Relaxed structures: NaBF4

Films of NaBF4 with (100) faces were cut to different thicknesses. Each has the bulk's composition, and bare surfaces. The in-plane lattice was held at the bulk's, and all atoms relaxed.

NaBF4 (Cmcm), relaxed in optB88-vdW (CP2K):
{"group": "Cmcm", "cell": {"a": 6.799, "b": 6.182, "c": 6.887}, "sites": [["B", "4c", 0, 0.1627, 0.75], ["F", "8f", 0, 0.2982, 0.5837], ["F", "8g", 0.1692, 0.0283, 0.75], ["Na", "4c", 0, 0.3386, 0.25]]}

The (100) surface of NaBF4 (Cmcm), 3.4 Å film, relaxed in r2SCAN (VASP):
12
Lattice="6.7296 0 0 0 6.0503 0 0 0 15.2887" pbc="T T F"
F 5.047 2.914 6.512
F 1.682 3.136 6.512
Na 1.682 1.04 7.644
F 3.921 1.233 7.644
F 6.174 1.233 7.644
B 5.047 2.106 7.644
B 1.682 3.945 7.644
F 0.556 4.817 7.644
F 2.809 4.817 7.644
Na 5.047 5.01 7.644
F 5.047 2.914 8.777
F 1.682 3.136 8.777

The (100) surface of NaBF4 (Cmcm), 3.4 Å film, relaxed in PBEsol (VASP):
12
Lattice="6.8345 0 0 0 6.1697 0 0 0 15.2887" pbc="T T F"
F 5.126 2.911 6.508
F 1.709 3.259 6.508
Na 1.709 1.141 7.644
F 3.993 1.227 7.644
F 6.258 1.227 7.644
B 5.126 2.097 7.644
B 1.709 4.073 7.644
F 0.576 4.943 7.644
F 2.841 4.943 7.644
Na 5.126 5.029 7.644
F 5.126 2.911 8.781
F 1.709 3.259 8.781

The (100) surface of NaBF4 (Cmcm), 3.4 Å film, relaxed in optB88-vdW (CP2K):
12
Lattice="6.8534 0 0 0 6.1337 0 0 0 15.2887" pbc="T T F"
F 5.14 2.923 6.501
F 1.713 3.211 6.501
Na 1.713 1.036 7.644
F 4.005 1.225 7.644
F 6.275 1.225 7.644
B 5.14 2.114 7.644
B 1.713 4.02 7.644
F 0.578 4.909 7.644
F 2.848 4.909 7.644
Na 5.14 5.098 7.644
F 5.14 2.923 8.788
F 1.713 3.211 8.788

The (100) surface of NaBF4 (Cmcm), 6.8 Å film, relaxed in r2SCAN (VASP):
24
Lattice="6.7296 0 0 0 6.0503 0 0 0 18.7033" pbc="T T F"
F 1.682 3 6.567
F 5.047 3.05 6.567
F 3.917 1.264 7.513
F 6.177 1.264 7.513
F 0.552 4.786 7.513
F 2.813 4.786 7.513
B 5.047 2.113 7.583
B 1.682 3.938 7.583
Na 1.682 0.933 7.706
Na 5.047 5.118 7.706
F 5.047 2.796 8.825
F 1.682 3.254 8.825
F 1.682 0.229 9.878
F 5.047 5.821 9.878
Na 5.047 2.092 10.997
Na 1.682 3.958 10.997
B 1.682 0.912 11.12
B 5.047 5.138 11.12
F 0.552 1.761 11.19
F 2.813 1.761 11.19
F 3.917 4.289 11.19
F 6.177 4.289 11.19
F 5.047 0.025 12.136
F 1.682 6.025 12.136

The (100) surface of NaBF4 (Cmcm), 6.8 Å film, relaxed in PBEsol (VASP):
24
Lattice="6.8345 0 0 0 6.1697 0 0 0 18.7033" pbc="T T F"
F 1.709 3.099 6.565
F 5.126 3.071 6.565
F 3.991 1.25 7.455
F 6.261 1.25 7.455
F 0.574 4.92 7.455
F 2.843 4.92 7.455
B 5.126 2.095 7.555
B 1.709 4.075 7.555
Na 1.709 1.023 7.678
Na 5.126 5.147 7.678
F 5.126 2.74 8.821
F 1.709 3.43 8.821
F 1.709 0.345 9.882
F 5.126 5.825 9.882
Na 5.126 2.062 11.025
Na 1.709 4.108 11.025
B 1.709 0.99 11.149
B 5.126 5.18 11.149
F 0.574 1.835 11.248
F 2.843 1.835 11.248
F 3.991 4.335 11.248
F 6.261 4.335 11.248
F 1.709 0.014 12.138
F 5.126 6.155 12.138

The (100) surface of NaBF4 (Cmcm), 6.8 Å film, relaxed in optB88-vdW (CP2K):
24
Lattice="6.8534 0 0 0 6.1337 0 0 0 18.7033" pbc="T T F"
F 5.14 3.036 6.516
F 1.713 3.098 6.516
F 3.999 1.264 7.522
F 6.282 1.264 7.522
F 0.572 4.869 7.522
F 2.855 4.869 7.522
B 5.14 2.119 7.565
B 1.713 4.014 7.565
Na 1.713 1.009 7.719
Na 5.14 5.124 7.719
F 5.14 2.839 8.805
F 1.713 3.295 8.805
F 1.713 0.228 9.899
F 5.14 5.906 9.899
Na 5.14 2.057 10.984
Na 1.713 4.076 10.984
B 1.713 0.947 11.138
B 5.14 5.186 11.138
F 0.572 1.802 11.181
F 2.855 1.802 11.181
F 3.999 4.331 11.181
F 6.282 4.331 11.181
F 1.713 0.031 12.187
F 5.14 6.103 12.187

The (100) surface of NaBF4 (Cmcm), 10.2 Å film, relaxed in r2SCAN (VASP):
36
Lattice="6.7296 0 0 0 6.0503 0 0 0 22.1179" pbc="T T F"
F 1.682 3.001 6.589
F 5.047 3.05 6.589
F 3.916 1.265 7.541
F 6.178 1.265 7.541
F 0.552 4.785 7.541
F 2.813 4.785 7.541
B 5.047 2.116 7.609
B 1.682 3.934 7.609
Na 1.682 0.929 7.743
Na 5.047 5.121 7.743
F 5.047 2.804 8.846
F 1.682 3.246 8.846
F 1.682 0.093 9.916
F 5.047 5.958 9.916
B 1.682 0.914 11.059
F 0.545 1.738 11.059
F 2.82 1.738 11.059
Na 5.047 2.119 11.059
Na 1.682 3.931 11.059
F 3.91 4.313 11.059
F 6.185 4.313 11.059
B 5.047 5.136 11.059
F 1.682 0.093 12.201
F 5.047 5.958 12.201
F 5.047 2.804 13.271
F 1.682 3.246 13.271
Na 1.682 0.929 14.375
Na 5.047 5.121 14.375
B 5.047 2.116 14.509
B 1.682 3.934 14.509
F 3.916 1.265 14.577
F 6.178 1.265 14.577
F 0.552 4.785 14.577
F 2.813 4.785 14.577
F 1.682 3.001 15.529
F 5.047 3.05 15.529

The (100) surface of NaBF4 (Cmcm), 10.2 Å film, relaxed in PBEsol (VASP):
36
Lattice="6.8345 0 0 0 6.1697 0 0 0 22.1179" pbc="T T F"
F 1.709 3.101 6.54
F 5.126 3.068 6.54
F 3.991 1.258 7.453
F 6.261 1.258 7.453
B 5.126 2.106 7.543
B 1.709 4.063 7.543
F 0.574 4.912 7.453
F 2.843 4.912 7.453
Na 1.709 1.012 7.675
Na 5.126 5.157 7.675
F 5.126 2.769 8.798
F 1.709 3.401 8.798
F 1.709 0.155 9.912
F 5.126 6.015 9.912
B 1.709 0.976 11.059
F 0.568 1.805 11.059
F 2.849 1.805 11.059
Na 5.126 2.122 11.059
Na 1.709 4.048 11.059
F 3.986 4.365 11.059
F 6.266 4.365 11.059
B 5.126 5.193 11.059
F 1.709 0.155 12.206
F 5.126 6.015 12.206
F 5.126 2.769 13.32
F 1.709 3.401 13.32
Na 1.709 1.012 14.443
Na 5.126 5.157 14.443
B 5.126 2.106 14.575
B 1.709 4.063 14.575
F 3.991 1.258 14.665
F 6.261 1.258 14.665
F 0.574 4.912 14.665
F 2.843 4.912 14.665
F 1.709 3.101 15.578
F 5.126 3.068 15.578
